Computed properties of Ni4CuAl3 (Pmmm)

Ni4CuAl3 was modelled from Ag4CuAl3 (P2/m; itself made from Ag by substitution) by replacing Ag by Ni.

How was it computed?
We optimised the atoms and lattice with plane-wave r2SCAN, keeping the symmetry. For comparison we relaxed it with the hybrid HSE03 and PBEsol.

Computing times, on virtual CPUs of a shared AMD EPYC server
Method | k-points | One run
r2SCAN | 8×12×4 | 86 s on 1 CPU
PBEsol | 8×12×4 | 48 s on 1 CPU
r2SCAN (second run) | 8×12×4 | 2.2 min on 1 CPU
HSE03 | 7×10×3 | 1.8 min on 2 CPUs
One run is the wall time to compute the 8-atom cell from scratch, at fixed geometry with those k-points, plus any analysis of its bands, orbitals and charges, which differs between methods.

The cell's proportions changed by 35% as it relaxed. r2SCAN: This metal's shear constants change too much with the k-mesh or smearing to give. The properties listed below are for a state with no moment on Ni. HSE03 tends to make a metal's bands too wide and its moments too large, so a GGA is often nearer to measurement. HSE03 is the screened hybrid HSE with about the range that was first printed for it, which is shorter than HSE06's. The density of states is a broadened average over interpolated bands, and can be 20% or more from the value at the Fermi level itself.

What does the calculation predict?
Property | Method and value
Formation energy (eV/atom) | r2SCAN gives −0.511, PBEsol gives −0.519
Volume per atom (Å³) | r2SCAN gives 11.51, HSE03 gives 11.60, PBEsol gives 11.48
Bulk modulus (GPa) | r2SCAN gives 180, PBEsol gives 179
Density of states at E_F (states/eV per atom) | r2SCAN gives 0.57, HSE03 gives 0.44, PBEsol gives 0.56

It has no band gap in r2SCAN, and the states at the Fermi level are mainly Ni d and Al p. It has none in HSE03 either.

What is known of its stability?
At 0 K, the machine-learned potential SevenNet-0 finds no imaginary vibration in a supercell of 64 atoms.

Where are the atoms?
data_Ni4CuAl3
_symmetry_space_group_name_H-M 'Pmmm'
_symmetry_Int_Tables_number 47
_cell_length_a 3.018
_cell_length_b 3.906
_cell_length_c 7.81
_cell_angle_alpha 90
_cell_angle_beta 90
_cell_angle_gamma 90
loop_
_atom_site_label
_atom_site_fract_x
_atom_site_fract_y
_atom_site_fract_z
Al1 0.5 0 0.2577
Al2 0.5 0.5 0
Cu1 0.5 0.5 0.5
Ni1 0 0 0
Ni2 0 0 0.5
Ni3 0 0.5 0.2473